Relaxed structures: Cd2HgSeTe2

Films of Cd2HgSeTe2 with (11-20) faces were cut to different thicknesses. Each has the bulk's composition, and bare surfaces. Indices refer to the conventional cell of the ordered crystal (P3m1). The in-plane lattice was held at the bulk's, and all atoms relaxed.

The (11-20) surface of Cd2HgSeTe2 (P3m1), 6.8 Å film, relaxed in PBEsol (VASP):
18
Lattice="11.0119 0 0 0 7.8086 0 0 0 17.508" pbc="T T F"
Te 10.003 1.281 6.228
Te 2.869 3.882 6.244
Se 6.414 6.564 6.484
Hg 0.215 3.66 6.934
Cd 3.894 6.322 6.999
Cd 7.373 1.092 7.06
Te 2.59 0.204 8.754
Hg 10.701 0.293 8.754
Cd 3.63 2.84 8.754
Se 6.318 2.793 8.754
Te 9.96 5.341 8.754
Cd 7.125 5.393 8.754
Cd 7.373 1.092 10.448
Cd 3.894 6.322 10.509
Hg 0.215 3.66 10.574
Se 6.414 6.564 11.025
Te 10.003 1.281 11.28
Te 2.869 3.882 11.264
